Relaxed structures: Hf4Ag3AuCu16

Hydrostatic pressure was applied to Hf4Ag3AuCu16. The atoms and the lattice relaxed at each pressure.

Hf4Ag3AuCu16 (P-43m), at 1.5 GPa, relaxed in r2SCAN (VASP):
{"group": "P-43m", "cell": {"a": 6.876}, "sites": [["Ag", "3c", 0, 0.5, 0.5], ["Au", "1a", 0, 0, 0], ["Cu", "4e", 0.375, 0.375, 0.375], ["Cu", "12i", 0.1258, 0.1258, 0.3757], ["Hf", "4e", 0.248, 0.248, 0.752]]}

Hf4Ag3AuCu16 (P-43m), at 1.5 GPa, relaxed in PBEsol (VASP):
{"group": "P-43m", "cell": {"a": 6.841}, "sites": [["Ag", "3c", 0, 0.5, 0.5], ["Au", "1a", 0, 0, 0], ["Cu", "4e", 0.3749, 0.3749, 0.3749], ["Cu", "12i", 0.1258, 0.1258, 0.3757], ["Hf", "4e", 0.2482, 0.2482, 0.7518]]}

Hf4Ag3AuCu16 (P-43m), at 3 GPa, relaxed in r2SCAN (VASP):
{"group": "P-43m", "cell": {"a": 6.856}, "sites": [["Ag", "3c", 0, 0.5, 0.5], ["Au", "1a", 0, 0, 0], ["Cu", "4e", 0.3749, 0.3749, 0.3749], ["Cu", "12i", 0.1258, 0.1258, 0.3757], ["Hf", "4e", 0.2481, 0.2481, 0.7519]]}

Hf4Ag3AuCu16 (P-43m), at 3 GPa, relaxed in PBEsol (VASP):
{"group": "P-43m", "cell": {"a": 6.822}, "sites": [["Ag", "3c", 0, 0.5, 0.5], ["Au", "1a", 0, 0, 0], ["Cu", "4e", 0.3749, 0.3749, 0.3749], ["Cu", "12i", 0.1258, 0.1258, 0.3757], ["Hf", "4e", 0.2483, 0.2483, 0.7517]]}

Hf4Ag3AuCu16 (P-43m), at 4.5 GPa, relaxed in r2SCAN (VASP):
{"group": "P-43m", "cell": {"a": 6.837}, "sites": [["Ag", "3c", 0, 0.5, 0.5], ["Au", "1a", 0, 0, 0], ["Cu", "4e", 0.3749, 0.3749, 0.3749], ["Cu", "12i", 0.1258, 0.1258, 0.3757], ["Hf", "4e", 0.2482, 0.2482, 0.7518]]}

Hf4Ag3AuCu16 (P-43m), at 4.5 GPa, relaxed in PBEsol (VASP):
{"group": "P-43m", "cell": {"a": 6.803}, "sites": [["Ag", "3c", 0, 0.5, 0.5], ["Au", "1a", 0, 0, 0], ["Cu", "4e", 0.3749, 0.3749, 0.3749], ["Cu", "12i", 0.1258, 0.1258, 0.3757], ["Hf", "4e", 0.2484, 0.2484, 0.7516]]}
